Orthorhombic Lu3Co3Ga8 from first principles

The starting structure is that of Lu3Cu3Ga8 (Immm), with Cu replaced by Co.

Method
VASP relaxed the atoms and the lattice in PBE, with PBE PAW potentials (Co, Ga_d, Lu_3), a 520 eV cutoff, Gaussian smearing of 0.1 eV and 7×7×7 k-points along the computed cell's own vectors. The spins are collinear and spin–orbit coupling is left out, so no moment has an orbital part. An atom's moment is the part within a sphere round it, so the atoms' moments needn't add up to the cell's.

Computing times, on virtual CPUs of a shared server
Method | k-points | Work | Runs | Total CPU time
PBE (VASP) | 7×7×7 | 1 cell of 14 atoms, relaxed | 7 | 26 h
A total includes any relaxation, mostly from another method's geometry, and further runs for band edges, spin states, other properties or references, whose cells and meshes can differ.

The PBE formation energy is against the pure elements, each relaxed by the same method, and has no fitted corrections. In a test on known compounds, such values lay typically 0.05 eV per atom from measured enthalpies, and over 0.18 in one case of ten. It doesn't show whether the crystal is stable against other compounds.

Structure
The crystal is orthorhombic, Immm (No. 71), with a = 4.078 Å, b = 9.612 Å, c = 11.996 Å. These and the sites are of the conventional cell, and the computed one has 14 atoms.

Element | Site | Position | Spin moment in PBE (μB)
Co | 2d | 0, 1/2, 0 | 0.00
Co | 4h | 0, 0.2128, 1/2 | 0.00
Ga | 8l | 0, 0.2899, 0.1168 | 0.00
Ga | 8l | 0, 0.3664, 0.3352 | 0.00
Lu | 2a | 0, 0, 0 | 0.00
Lu | 4i | 0, 0, 0.3324 | 0.00

Results
Property | Method and value
Net spin moment of the 14-atom cell | PBE gives 0.00 μB
Formation energy | PBE gives −0.474 eV/atom
Volume | PBE gives 16.80 Å³ per atom

In PBE the state given has no atom with a moment of 0.1 μB or more, and no gap or one of under 0.1 eV. Its spins started with sizes of 2.5 μB on Co. The crystal was first relaxed from a start with parallel spins, and two other patterns of signs were then tried at that geometry. Both ended with much the same moments as the first. An order that wasn't tried may lie lower. The relaxation kept the symmetry of the atoms and their starting spins. Any distortions of under 0.02 Å were then averaged out.